Computed properties of ZrTiCo2Sb2 (P-4m2)

ZrTiCo2Sb2 was modelled from TiCoSb (F-43m) by replacing 50% of the Ti by Zr in an ordered pattern.

How was it computed?
We optimised the atoms and lattice with plane-wave r2SCAN in our DFT code, keeping the symmetry. For comparison we relaxed it with PBEsol (VASP) and the machine-learned potential PET-OMat-S+D3(BJ).

Computing times, on virtual CPUs of a shared Intel Xeon (Granite Rapids) server
Method | k-points | One run
r2SCAN (our DFT code) | 6×6×4 | 60 s on 1 CPU
PBEsol (VASP) | 6×6×4 | not given
r2SCAN+rVV10 (our DFT code) | 6×6×4 | 28 s on 1 CPU
HSE03 (our DFT code) | 3×3×2 | 86 s on 1 CPU
G0W0@PBE (VASP) | 3×3×2 | not given
PET-OMat-S+D3(BJ) | n/a | under 1 s on 1 CPU
One run is the wall time to compute the 6-atom cell from scratch, at fixed geometry with those k-points, plus any analysis of its bands, orbitals and charges, which differs between methods.

The properties listed below are for a state with no moment on Co.

Where are the atoms?
The crystal is tetragonal (P-4m2). Its primitive cell in extended XYZ format, in Å:
6
Lattice="2.1092 -2.9828 2.1092 2.1092 2.9828 2.1092 -4.2197 0 4.2197" pbc="T T T"
Zr 0 0 0
Ti -0.001 0 4.219
Co -2.077 1.491 4.187
Co -0.033 -1.491 2.142
Sb -2.11 0 2.11
Sb 2.109 0 2.109

What does the calculation predict?
Property | Method and value
Band gap (eV) | r2SCAN gives 1.12, PBEsol gives 0.99
Formation energy (eV/atom) | r2SCAN gives −0.707, PBEsol gives −0.754, PET-OMat-S+D3(BJ) gives −0.740
Volume per atom (Å³) | r2SCAN gives 17.70, PBEsol gives 17.35, PET-OMat-S+D3(BJ) gives 17.36
Bulk modulus (GPa) | PBEsol gives 152, PET-OMat-S+D3(BJ) gives 147
Harmonic-mean hole mass (m_e) | r2SCAN gives 1.12, PBEsol gives 1.17

In r2SCAN the gap is indirect; the valence edge is mainly Co d. The hybrid PBE0 in the program VASP has no result, as it failed a test of convergence.

What is known of its stability?
At 0 K, r2SCAN finds no imaginary vibration at the zone centre.